Relaxed structures: ScGeBiTe4

One point defect at a time was put into a sheet of ScGeBiTe4: Bi-on-Sc antisite; Ge-on-Te antisite (next to 3 Bi and 3 Ge). The perfect cell has 28 atoms. Its lattice was held, and the atoms relaxed.

A neutral Bi-on-Sc antisite in a sheet of ScGeBiTe4, 28-atom cell, relaxed in r2SCAN (VASP):
28
Lattice="8.5363 0 0 -4.2681 7.3926 0 0 0 23.8174" pbc="T T F"
Te 4.268 0 6.505
Te 2.156 3.709 6.539
Te 6.38 3.709 6.539
Te 4.268 7.367 6.539
Bi 2.126 1.237 8.251
Bi 6.41 1.237 8.251
Bi 0 4.919 8.251
Bi 4.268 4.928 8.431
Te 0 2.464 10.458
Te 4.268 2.462 10.454
Te -2.132 6.162 10.454
Te 2.132 6.162 10.454
Ge 2.169 3.717 12.032
Ge 6.367 3.717 12.032
Ge 4.268 7.352 12.032
Ge 4.268 0 12.425
Te 2.19 1.2 13.9
Te 6.346 1.2 13.9
Te 4.268 4.928 13.915
Te 0 4.994 13.9
Sc 4.268 2.434 15.755
Sc -2.108 6.176 15.755
Sc 2.108 6.176 15.755
Bi 0 2.464 16.134
Te 4.268 0 17.26
Te 2.292 3.787 17.425
Te 6.245 3.787 17.425
Te 4.268 7.211 17.425

A neutral Bi-on-Sc antisite in a sheet of ScGeBiTe4, 28-atom cell, relaxed in PBEsol (GPAW):
28
Lattice="8.3964 0 0 -4.1982 7.2715 0 0 0 23.8174" pbc="T T F"
Te 4.198 0 6.557
Te 2.123 3.65 6.59
Te 6.274 3.65 6.59
Te 4.198 7.244 6.59
Bi 2.1 1.211 8.335
Bi 6.296 1.211 8.335
Bi 0 4.849 8.335
Bi 4.198 4.848 8.444
Te 0 2.424 10.491
Te 4.198 2.4 10.495
Te -2.079 6.071 10.495
Te 2.079 6.071 10.495
Ge 2.112 3.643 12.081
Ge 6.284 3.643 12.081
Ge 4.198 7.257 12.081
Ge 4.198 0 12.31
Te 2.133 1.193 13.867
Te 6.264 1.193 13.867
Te 4.198 4.848 13.877
Te 0 4.886 13.867
Sc 4.198 2.397 15.69
Sc -2.076 6.073 15.69
Sc 2.076 6.073 15.69
Bi 0 2.424 16.068
Te 4.198 0 17.192
Te 2.287 3.744 17.362
Te 6.11 3.744 17.362
Te 4.198 7.055 17.362

A neutral Ge-on-Te antisite (next to 3 Bi and 3 Ge) in a sheet of ScGeBiTe4, 28-atom cell, relaxed in r2SCAN (VASP):
28
Lattice="8.5363 0 0 -4.2681 7.3926 0 0 0 23.8174" pbc="T T F"
Te 0 0.019 6.618
Te -2.118 3.687 6.618
Te 2.118 3.687 6.618
Te 4.268 0 6.722
Bi 4.268 4.928 8.32
Bi 2.065 1.272 8.458
Bi 6.471 1.272 8.458
Bi 0 4.849 8.458
Ge 0 2.464 10.461
Te 4.268 2.468 10.539
Te -2.137 6.159 10.539
Te 2.137 6.159 10.539
Ge 0 0.255 11.919
Ge -1.913 3.569 11.919
Ge 1.913 3.569 11.919
Ge 4.268 0 12.173
Te 2.113 1.245 13.956
Te 6.424 1.245 13.956
Te 0 4.904 13.956
Te 4.268 4.928 14.002
Sc 4.268 2.527 15.746
Sc -2.188 6.129 15.746
Sc 2.188 6.129 15.746
Sc 0 2.464 15.806
Te 4.268 0 17.155
Te 0 0.004 17.285
Te -2.131 3.694 17.285
Te 2.131 3.694 17.285

A neutral Ge-on-Te antisite (next to 3 Bi and 3 Ge) in a sheet of ScGeBiTe4, 28-atom cell, relaxed in PBEsol (GPAW):
28
Lattice="8.3964 0 0 -4.1982 7.2715 0 0 0 23.8174" pbc="T T F"
Te 0 0.029 6.661
Te -2.074 3.621 6.661
Te 2.074 3.621 6.661
Te 4.198 0 6.781
Bi 4.198 4.848 8.367
Bi 2.022 1.257 8.527
Bi 6.375 1.257 8.527
Bi 0 4.758 8.527
Ge 0 2.424 10.488
Te 4.198 2.433 10.565
Te -2.107 6.055 10.565
Te 2.107 6.055 10.565
Ge 0 0.215 11.954
Ge -1.913 3.528 11.954
Ge 1.913 3.528 11.954
Ge 4.198 0 12.17
Te 2.075 1.226 13.93
Te 6.322 1.226 13.93
Te 0 4.82 13.93
Te 4.198 4.848 13.915
Sc 0 2.424 15.749
Sc 4.198 2.482 15.686
Sc -2.149 6.031 15.686
Sc 2.149 6.031 15.686
Te 4.198 0 17.098
Te 2.102 3.637 17.221
Te 6.294 3.637 17.221
Te 4.198 7.268 17.221
